Relaxed structures: NiSi

The amount of Co in NiSi was varied, by putting it in place of one Ni atom in cells of 32, 16 and 8 atoms. In each cell the atoms and the lattice relaxed.

Co substituting for Ni in NiSi (P213), 6.25% Co, relaxed in r2SCAN (VASP):
{"group": "R3", "cell": {"a": 12.613, "c": 7.707}, "sites": [["Co", "3a", 0, 0, 0.897], ["Ni", "9b", 0.0002, 0.5004, 0.8996], ["Ni", "9b", 0.0489, 0.7002, 0.7011], ["Ni", "9b", 0.0492, 0.2013, 0.7001], ["Ni", "9b", 0.1317, 0.0157, 0.366], ["Ni", "9b", 0.1482, 0.449, 0.7014], ["Si", "3a", 0, 0, 0.5977], ["Si", "9b", 0.0183, 0.8854, 0.1303], ["Si", "9b", 0.0195, 0.3854, 0.1343], ["Si", "9b", 0.0323, 0.815, 0.4681], ["Si", "9b", 0.1671, 0.8321, 0.9307], ["Si", "9b", 0.1864, 0.7165, 0.47]]}

Co substituting for Ni in NiSi (P213), 6.25% Co, relaxed in PBEsol (VASP):
{"group": "R3", "cell": {"a": 12.627, "c": 7.715}, "sites": [["Co", "3a", 0, 0, 0.8972], ["Ni", "9b", 0.0002, 0.5004, 0.8998], ["Ni", "9b", 0.0489, 0.7001, 0.701], ["Ni", "9b", 0.0494, 0.2012, 0.7001], ["Ni", "9b", 0.1319, 0.0159, 0.366], ["Ni", "9b", 0.1481, 0.4489, 0.7012], ["Si", "3a", 0, 0, 0.5973], ["Si", "9b", 0.0186, 0.8855, 0.1307], ["Si", "9b", 0.0197, 0.3855, 0.1344], ["Si", "9b", 0.0322, 0.8147, 0.4682], ["Si", "9b", 0.1671, 0.8322, 0.9302], ["Si", "9b", 0.1867, 0.7167, 0.4701]]}

Co substituting for Ni in NiSi (P213), 12.5% Co, relaxed in r2SCAN (VASP):
{"group": "R3", "cell": {"a": 6.298, "c": 15.367}, "sites": [["Co", "3a", 0, 0, 0.0735], ["Ni", "3a", 0, 0, 0.5756], ["Ni", "9b", 0.0979, 0.4041, 0.9745], ["Ni", "9b", 0.1032, 0.399, 0.476], ["Si", "3a", 0, 0, 0.4238], ["Si", "3a", 0, 0, 0.9242], ["Si", "9b", 0.0364, 0.7713, 0.1905], ["Si", "9b", 0.0403, 0.7671, 0.6933]]}

Co substituting for Ni in NiSi (P213), 12.5% Co, relaxed in PBEsol (VASP):
{"group": "R3", "cell": {"a": 6.305, "c": 15.383}, "sites": [["Co", "3a", 0, 0, 0.0736], ["Ni", "3a", 0, 0, 0.5757], ["Ni", "9b", 0.098, 0.4039, 0.9745], ["Ni", "9b", 0.1031, 0.3988, 0.476], ["Si", "3a", 0, 0, 0.4236], ["Si", "3a", 0, 0, 0.9239], ["Si", "9b", 0.0369, 0.7715, 0.1906], ["Si", "9b", 0.0408, 0.7675, 0.6933]]}

Co substituting for Ni in NiSi (P213), 25% Co, relaxed in r2SCAN (VASP):
{"group": "R3", "cell": {"a": 6.288, "c": 7.638}, "sites": [["Co", "3a", 0, 0, 0.6495], ["Ni", "9b", 0.0324, 0.7683, 0.1173], ["Si", "3a", 0, 0, 0.3492], ["Si", "9b", 0.1026, 0.3963, 0.5498]]}

Co substituting for Ni in NiSi (P213), 25% Co, relaxed in PBEsol (VASP):
{"group": "R3", "cell": {"a": 6.292, "c": 7.649}, "sites": [["Co", "3a", 0, 0, 0.6495], ["Ni", "9b", 0.0327, 0.7685, 0.1173], ["Si", "3a", 0, 0, 0.3488], ["Si", "9b", 0.1031, 0.3963, 0.5499]]}

Co substituting for Ni in NiSi (P213), 25% Co, relaxed in LDA (GPAW):
{"group": "R3", "cell": {"a": 6.248, "c": 7.602}, "sites": [["Co", "3a", 0, 0, 0.6496], ["Ni", "9b", 0.033, 0.7687, 0.1172], ["Si", "3a", 0, 0, 0.3484], ["Si", "9b", 0.1033, 0.3963, 0.5501]]}
